Relaxed structures: LaNi2SnSi

Films of LaNi2SnSi with (100) faces were cut to different thicknesses. Each has the bulk's composition, and bare surfaces. Indices refer to the conventional cell of the ordered crystal (I4mm). The in-plane lattice was held at the bulk's, and all atoms relaxed.

The (100) surface of LaNi2SnSi (I4mm), 4.3 Å film, relaxed in PBE:
10
Lattice="10.2414 0 0 0 4.2783 0 0 0 15.1367" pbc="T T F"
Sn 9.126 2.139 5.72
Ni 7.955 0 6.502
Si 1.474 2.139 6.824
La 4.801 2.139 6.868
Ni 2.248 0 7.372
Ni 7.368 2.139 7.764
Si 6.595 0 8.312
La 9.921 0 8.269
Ni 2.834 2.139 8.635
Sn 4.006 0 9.417

The (100) surface of LaNi2SnSi (I4mm), 6.4 Å film, relaxed in PBE:
15
Lattice="10.2414 0 0 0 4.2783 0 0 0 17.2734" pbc="T T F"
Sn 8.887 2.139 6.11
La 5.533 2.139 6.527
Ni 7.637 0 6.681
Si 1.372 2.139 6.691
Ni 2.105 0 7.024
Sn 4.021 0 8.637
Si 6.646 0 8.637
La 10.049 0 8.637
Ni 2.536 2.139 8.637
Ni 7.61 2.139 8.637
Ni 2.105 0 10.249
Ni 7.637 0 10.592
Si 1.372 2.139 10.583
La 5.533 2.139 10.746
Sn 8.887 2.139 11.164

The (100) surface of LaNi2SnSi (I4mm), 8.5 Å film, relaxed in PBE:
20
Lattice="10.2414 0 0 0 4.2783 0 0 0 19.4101" pbc="T T F"
Sn 8.781 2.139 6.111
Si 1.461 2.139 6.369
Ni 2.289 0 6.704
La 5.372 2.139 6.678
Ni 7.578 0 6.888
La 0.075 0 8.417
Ni 2.509 2.139 8.351
Ni 7.51 2.139 8.444
Sn 3.838 0 8.767
Si 6.674 0 8.951
Si 1.553 2.139 10.459
Sn 8.959 2.139 10.644
Ni 2.389 0 10.966
La 5.196 2.139 10.993
Ni 7.63 0 11.059
Ni 2.457 2.139 12.522
La 0.251 0 12.732
Ni 7.409 2.139 12.706
Si 6.581 0 13.041
Sn 3.661 0 13.299
